Relaxed structures from a DFT study of interstitial Si in LiNbO3 (R3c)

They can include metastable forms and reference structures, such as a clean host or a free molecule. Learned potentials proposed many of the starting structures, and made any amorphous part.

A periodic cell (Li16Nb16O48Si, charge +3, net moment 1 μB), relaxed in DD-RSH-CAM:
81
Lattice="-5.1376 -8.8986 0 -10.2753 0 0 -5.1376 -2.9662 -9.2559" pbc="T T T"
Li -17.977 -7.469 -9.203
Li -12.75 -7.412 -8.81
Nb -18.007 -10.46 -8.552
Nb -12.809 -10.445 -8.479
Nb -15.358 -5.995 -8.527
Nb -10.277 -5.975 -8.528
O -9.34 -10.715 -7.667
O -14.467 -10.641 -7.71
O -17.385 -8.94 -7.688
O -9.248 -7.276 -7.703
O -6.716 -6.27 -7.698
O -9.665 -4.448 -7.685
O -6.703 -2.867 -7.656
O -12.198 -8.93 -7.626
O -14.341 -7.29 -7.641
O -11.863 -6.225 -7.582
O -14.771 -4.497 -7.637
O -11.841 -2.831 -7.639
Li -7.721 -4.585 -7.152
Li -10.218 -8.956 -6.985
Li -15.405 -8.919 -6.992
Li -12.835 -4.53 -6.995
Nb -7.687 -7.517 -6.267
Nb -10.339 -2.979 -6.273
Nb -5.125 -3.048 -6.227
Nb -12.812 -7.478 -6.139
O -8.712 -8.797 -5.391
O -16.349 -7.704 -5.384
O -8.343 -5.961 -5.436
O -8.636 -3.241 -5.361
O -16.037 -10.385 -5.334
O -10.839 -10.436 -5.314
O -13.861 -8.763 -5.275
O -11.195 -7.695 -5.256
O -13.463 -5.977 -5.316
O -6.118 -4.373 -5.33
O -11.233 -4.27 -5.333
O -13.782 -3.291 -5.331
Li -15.383 -6.033 -4.751
Li -10.274 -5.959 -4.777
Li -12.862 -1.583 -4.729
Li -7.693 -1.502 -4.635
Nb -7.801 -4.487 -4.155
Nb -12.827 -4.52 -4.003
Nb -10.194 -9.007 -3.92
Nb -15.397 -8.904 -3.92
O -14.789 -7.414 -3.053
O -11.767 -5.835 -3.064
O -9.305 -4.76 -3.066
O -11.825 -9.243 -3.03
O -4.303 -4.734 -2.965
O -7.14 -3.151 -2.999
O -12.188 -2.82 -3.026
O -4.111 -1.386 -3.047
O -9.303 -1.306 -3.009
O -6.857 -8.801 -2.941
O -9.276 -7.545 -2.943
O -6.965 -6.048 -2.911
Li -12.845 -7.539 -2.371
Li -10.25 -3.005 -2.42
Li -5.175 -3 -2.37
Si -7.682 -7.466 -2.083
Nb -10.383 -5.978 -1.667
Nb -5.075 -5.871 -1.688
Nb -2.498 -1.658 -1.651
Li -7.748 -4.534 -1.65
Nb -7.687 -1.55 -1.601
O -8.259 -8.754 -0.919
O -6.322 -7.31 -0.894
O -8.553 -6.29 -0.927
O -11.3 -7.297 -0.76
O -13.45 -8.954 -0.721
O -13.861 -6.249 -0.688
O -10.841 -4.523 -0.709
O -5.889 -4.489 -0.7
O -8.647 -2.931 -0.742
O -3.56 -2.794 -0.696
O -11.188 -1.776 -0.697
O -6.075 -1.789 -0.733
Li -10.286 -0.056 -0.114
Li -5.088 -0.052 -0.122

A periodic cell (Li16Nb16O48Si, charge +3, net moment 1 μB), relaxed in HSE06:
81
Lattice="-5.1376 -8.8986 0 -10.2753 0 0 -5.1376 -2.9662 -9.2559" pbc="T T T"
Nb -10.278 -5.983 -8.658
Li -5.13 -2.963 -8.733
Nb -12.843 -10.433 -8.546
Nb -18.002 -10.34 -8.521
Nb -15.371 -5.918 -8.527
O -14.464 -10.607 -7.659
O -12.198 -8.889 -7.73
O -9.234 -7.253 -7.66
O -14.422 -7.232 -7.653
O -6.76 -6.124 -7.714
O -11.86 -2.802 -7.73
O -9.327 -10.605 -7.583
O -17.329 -8.869 -7.642
O -11.938 -6.153 -7.619
O -14.784 -4.413 -7.588
O -9.667 -4.442 -7.555
O -6.699 -2.792 -7.588
Li -15.394 -8.907 -7.422
Li -10.308 -8.942 -6.992
Li -7.66 -4.463 -6.972
Li -12.857 -4.404 -6.96
Nb -7.817 -7.376 -6.296
Nb -12.754 -7.311 -6.319
Nb -10.214 -3.102 -6.34
Nb -5.143 -2.963 -6.126
O -16.147 -10.348 -5.372
O -13.792 -8.789 -5.369
O -16.32 -7.535 -5.366
O -10.884 -10.326 -5.278
O -8.663 -8.688 -5.327
O -11.179 -7.647 -5.346
O -13.475 -5.946 -5.307
O -8.335 -5.866 -5.34
O -11.325 -4.265 -5.318
O -6.17 -4.257 -5.271
O -13.798 -3.208 -5.265
O -8.687 -3.155 -5.303
Li -5.131 -5.839 -4.698
Li -7.639 -1.525 -4.702
Li -2.646 -1.526 -4.712
Li -10.284 -5.92 -4.611
Nb -15.419 -8.916 -4.457
Nb -10.304 -8.832 -3.911
Nb -12.763 -4.459 -3.921
Nb -7.745 -4.49 -3.902
O -11.883 -9.103 -2.98
O -9.638 -7.349 -3.028
O -11.82 -5.781 -3.014
O -6.733 -5.739 -2.982
O -4.208 -4.763 -3.032
O -9.369 -4.67 -3.027
O -12.22 -2.951 -2.972
O -7.16 -2.863 -3.028
O -4.044 -1.257 -3.037
O -6.557 -9.03 -2.884
O -14.813 -7.591 -2.867
O -9.437 -1.167 -2.878
Li -5.132 -2.968 -2.489
Li -12.825 -7.421 -2.391
Li -7.703 -7.396 -2.396
Li -10.291 -2.97 -2.404
Si -15.417 -8.898 -1.796
Nb -5.053 -5.896 -1.664
Nb -2.639 -1.454 -1.652
Nb -10.28 -5.927 -1.582
Nb -7.703 -1.557 -1.632
O -13.865 -8.9 -0.832
O -5.919 -7.583 -0.823
O -11.036 -1.345 -0.835
O -8.369 -8.87 -0.701
O -11.327 -7.236 -0.722
O -8.627 -6.194 -0.724
O -13.771 -6.131 -0.682
O -5.775 -4.477 -0.696
O -10.877 -4.368 -0.721
O -8.684 -2.811 -0.7
O -3.503 -2.766 -0.683
O -6.096 -1.679 -0.695
Li -10.331 -8.859 -0.062
Li -7.705 -4.531 -0.039
Li -12.784 -4.42 -0.044

A periodic cell (Li16Nb16O48Si, charge +4), relaxed in r2SCAN:
81
Lattice="-5.1376 -8.8986 0 -10.2753 0 0 -5.1376 -2.9662 -9.2559" pbc="T T T"
Li -17.971 -7.469 -9.149
Li -12.767 -7.42 -8.791
Nb -17.997 -10.469 -8.557
Nb -12.832 -10.427 -8.466
Nb -15.349 -6.001 -8.528
Nb -10.277 -5.962 -8.519
O -9.398 -10.657 -7.687
O -14.533 -10.588 -7.695
O -17.306 -8.925 -7.698
O -9.264 -7.349 -7.717
O -6.767 -6.219 -7.706
O -14.708 -4.455 -7.667
O -9.592 -4.423 -7.679
O -11.856 -2.919 -7.651
O -6.73 -2.928 -7.673
O -12.136 -8.899 -7.619
O -14.352 -7.345 -7.623
O -11.915 -6.186 -7.585
Li -7.711 -4.585 -7.108
Li -10.213 -8.957 -6.958
Li -12.848 -4.534 -6.956
Li -15.408 -8.898 -6.947
Nb -7.685 -7.515 -6.279
Nb -10.351 -2.977 -6.27
Nb -5.128 -3.038 -6.252
Nb -12.801 -7.471 -6.127
O -8.411 -5.943 -5.451
O -8.705 -8.86 -5.4
O -16.295 -7.675 -5.388
O -6.094 -4.443 -5.354
O -8.61 -3.176 -5.374
O -16.118 -10.373 -5.313
O -10.914 -10.412 -5.323
O -13.831 -8.827 -5.291
O -11.129 -7.635 -5.254
O -13.501 -5.923 -5.299
O -11.269 -4.348 -5.327
O -13.74 -3.234 -5.338
Li -15.385 -6.042 -4.728
Li -10.268 -5.944 -4.739
Li -12.893 -1.562 -4.736
Li -7.688 -1.512 -4.602
Nb -7.775 -4.479 -4.168
Nb -12.84 -4.477 -3.958
Nb -10.212 -9.007 -3.936
Nb -15.394 -8.924 -3.926
O -14.736 -7.386 -3.059
O -11.817 -5.886 -3.069
O -9.339 -4.745 -3.06
O -12.13 -2.911 -3.06
O -4.084 -1.444 -3.062
O -11.879 -9.203 -3.034
O -4.269 -4.676 -3.039
O -7.078 -3.111 -3.002
O -9.304 -1.385 -3.016
O -6.88 -8.807 -2.943
O -9.261 -7.521 -2.944
O -6.941 -6.065 -2.94
Li -10.218 -3.028 -2.362
Li -5.182 -2.978 -2.358
Li -12.85 -7.551 -2.346
Si -7.682 -7.451 -2.116
Nb -10.389 -5.979 -1.66
Nb -5.071 -5.907 -1.654
Li -7.748 -4.525 -1.623
Nb -2.522 -1.632 -1.624
Nb -7.69 -1.548 -1.605
O -8.295 -8.76 -0.905
O -6.276 -7.345 -0.9
O -8.51 -6.263 -0.91
O -11.289 -7.381 -0.766
O -13.523 -8.92 -0.739
O -13.787 -6.186 -0.692
O -10.91 -4.497 -0.701
O -5.922 -4.47 -0.735
O -8.632 -3.003 -0.741
O -3.541 -2.87 -0.699
O -11.134 -1.749 -0.742
O -6.018 -1.746 -0.734
Li -10.286 -0.057 -0.078
Li -5.101 -0.058 -0.096

A periodic cell (Li16Nb16O48Si, charge +3, net moment 1 μB), relaxed in DD-RSH-CAM:
81
Lattice="-5.1376 -8.8986 0 -10.2753 0 0 -5.1376 -2.9662 -9.2559" pbc="T T T"
Nb -10.328 -5.931 -8.659
Li -5.135 -2.972 -8.736
Nb -12.859 -10.424 -8.52
Nb -18.008 -10.338 -8.521
Nb -15.353 -5.927 -8.517
O -12.206 -8.889 -7.714
O -11.921 -6.184 -7.664
O -6.734 -6.13 -7.73
O -11.865 -2.777 -7.728
O -14.456 -10.591 -7.643
O -9.322 -10.616 -7.593
O -17.35 -8.872 -7.643
O -14.407 -7.231 -7.641
O -9.219 -7.234 -7.597
O -14.793 -4.413 -7.587
O -9.642 -4.377 -7.578
O -6.693 -2.767 -7.585
Li -15.414 -8.904 -7.426
Li -10.301 -8.939 -6.98
Li -7.658 -4.458 -6.979
Li -12.865 -4.391 -6.973
Nb -7.86 -7.385 -6.325
Nb -12.761 -7.347 -6.29
Nb -10.217 -3.115 -6.324
Nb -5.136 -2.964 -6.128
O -16.12 -10.347 -5.363
O -13.785 -8.779 -5.361
O -16.306 -7.555 -5.368
O -10.855 -10.329 -5.275
O -8.666 -8.68 -5.305
O -11.191 -7.657 -5.344
O -13.439 -5.957 -5.333
O -8.301 -5.858 -5.33
O -11.325 -4.271 -5.333
O -6.156 -4.235 -5.269
O -13.796 -3.218 -5.261
O -8.696 -3.158 -5.299
Li -5.135 -5.834 -4.726
Li -7.622 -1.544 -4.714
Li -2.65 -1.52 -4.72
Li -10.27 -5.929 -4.603
Nb -15.431 -8.897 -4.459
Nb -10.296 -8.837 -3.902
Nb -7.746 -4.508 -3.906
Nb -12.76 -4.444 -3.906
O -11.875 -9.108 -3.002
O -9.653 -7.352 -3.022
O -11.811 -5.754 -3.018
O -6.717 -5.728 -2.988
O -4.186 -4.806 -3.043
O -9.35 -4.693 -3.016
O -12.228 -2.958 -2.967
O -7.184 -2.867 -3.036
O -4.024 -1.233 -3.019
O -6.558 -9.043 -2.876
O -14.823 -7.614 -2.876
O -9.453 -1.166 -2.869
Li -5.156 -2.969 -2.481
Li -12.825 -7.422 -2.399
Li -7.698 -7.391 -2.406
Li -10.288 -2.98 -2.4
Si -15.416 -8.9 -1.804
Nb -5.049 -5.905 -1.654
Nb -7.73 -1.565 -1.652
Nb -10.274 -5.935 -1.576
Nb -2.643 -1.438 -1.629
O -13.885 -8.902 -0.847
O -5.905 -7.575 -0.848
O -11.056 -1.328 -0.84
O -8.35 -8.876 -0.682
O -11.324 -7.221 -0.718
O -8.633 -6.21 -0.711
O -13.764 -6.136 -0.698
O -5.774 -4.522 -0.695
O -10.856 -4.381 -0.715
O -8.699 -2.8 -0.694
O -3.547 -2.764 -0.695
O -6.142 -1.648 -0.72
Li -12.77 -4.417 -0.063
Li -10.359 -8.866 -0.035
Li -7.703 -4.534 -0.046
